Relaxed structures: CsKTeCl6

Biaxial strain was applied to CsKTeCl6 in the (111) plane. Positive strain is tensile. The atoms and the rest of the lattice relaxed, so that the only stress is the imposed one.

CsKTeCl6 (F-43m), +1.5% biaxial strain in the (111) plane, relaxed in PBE (GPAW):
{"group": "R3m", "cell": {"a": 7.58, "c": 18.099}, "sites": [["Cl", "9b", 0.0143, 0.5072, 0.7488], ["Cl", "9b", 0.1736, 0.3472, 0.5856], ["Cs", "3a", 0, 0, 0.7483], ["K", "3a", 0, 0, 0.2481], ["Te", "3a", 0, 0, 0.0004]]}

CsKTeCl6 (F-43m), +3% biaxial strain in the (111) plane, relaxed in PBE (GPAW):
{"group": "R3m", "cell": {"a": 7.692, "c": 17.982}, "sites": [["Cl", "9b", 0.0179, 0.509, 0.747], ["Cl", "9b", 0.1767, 0.3535, 0.5822], ["Cs", "3a", 0, 0, 0.2528], ["K", "3a", 0, 0, 0.7609], ["Te", "3a", 0, 0, 0.9986]]}

CsKTeCl6 (F-43m), +4.5% biaxial strain in the (111) plane, relaxed in PBE (GPAW):
{"group": "R3m", "cell": {"a": 7.804, "c": 17.825}, "sites": [["Cl", "9b", 0.0219, 0.5109, 0.7473], ["Cl", "9b", 0.1788, 0.3577, 0.5813], ["Cs", "3a", 0, 0, 0.2543], ["K", "3a", 0, 0, 0.7616], ["Te", "3a", 0, 0, 0.9984]]}

CsKTeCl6 (F-43m), +4.5% biaxial strain in the (111) plane, other dimensions held, relaxed in PBE (GPAW):
{"group": "R3m", "cell": {"a": 7.804, "c": 18.293}, "sites": [["Cl", "9b", 0.0223, 0.5112, 0.7451], ["Cl", "9b", 0.1795, 0.3589, 0.582], ["Cs", "3a", 0, 0, 0.2526], ["K", "3a", 0, 0, 0.7679], ["Te", "3a", 0, 0, 0.998]]}
